Relaxed structures: FePt2Ni

In FePt2Ni, every Ni atom was replaced by Mn, Co or Pd. Each began in the structure of FePt2Ni, and the atoms and the lattice relaxed within its symmetry.

FePt2Pd (Pmmm), held on the lattice of FePt2Ni, spin-polarized, relaxed in PBEsol (VASP):
{"group": "Pmmm", "cell": {"a": 2.68, "b": 3.632, "c": 5.388}, "sites": [["Fe", "1h", 0.5, 0.5, 0.5], ["Pd", "1f", 0.5, 0.5, 0], ["Pt", "2q", 0, 0, 0.2587]]}
